Relaxed structures: Bi

In pure Bi, every Bi atom was replaced by Ge, In or Sn. Each began in the structure of Bi, and the atoms and the lattice relaxed within its symmetry.

Bi (Pm-3m), unstable to distortion according to a learned potential, relaxed in MS2 (GPAW):
{"group": "Pm-3m", "cell": {"a": 3.216}, "sites": [["Bi", "1a", 0, 0, 0]]}

Bi (Pm-3m), unstable to distortion according to a learned potential, relaxed in PW91 (SIESTA):
{"group": "Pm-3m", "cell": {"a": 3.285}, "sites": [["Bi", "1a", 0, 0, 0]]}

Ge (Pm-3m), relaxed in MS2 (GPAW):
{"group": "Pm-3m", "cell": {"a": 2.661}, "sites": [["Ge", "1a", 0, 0, 0]]}

Ge (Pm-3m), relaxed in PW91 (SIESTA):
{"group": "Pm-3m", "cell": {"a": 2.741}, "sites": [["Ge", "1a", 0, 0, 0]]}

In (Pm-3m), unstable to distortion according to a learned potential, relaxed in r2SCAN (VASP):
{"group": "Pm-3m", "cell": {"a": 3.046}, "sites": [["In", "1a", 0, 0, 0]]}

In (Pm-3m), unstable to distortion according to a learned potential, relaxed in MS2 (GPAW):
{"group": "Pm-3m", "cell": {"a": 2.998}, "sites": [["In", "1a", 0, 0, 0]]}

In (Pm-3m), unstable to distortion according to a learned potential, relaxed in PW91 (SIESTA):
{"group": "Pm-3m", "cell": {"a": 3.097}, "sites": [["In", "1a", 0, 0, 0]]}

Sn (Pm-3m), unstable to distortion according to a learned potential, relaxed in MS2 (GPAW):
{"group": "Pm-3m", "cell": {"a": 3.024}, "sites": [["Sn", "1a", 0, 0, 0]]}

Sn (Pm-3m), unstable to distortion according to a learned potential, relaxed in PW91 (SIESTA):
{"group": "Pm-3m", "cell": {"a": 3.104}, "sites": [["Sn", "1a", 0, 0, 0]]}
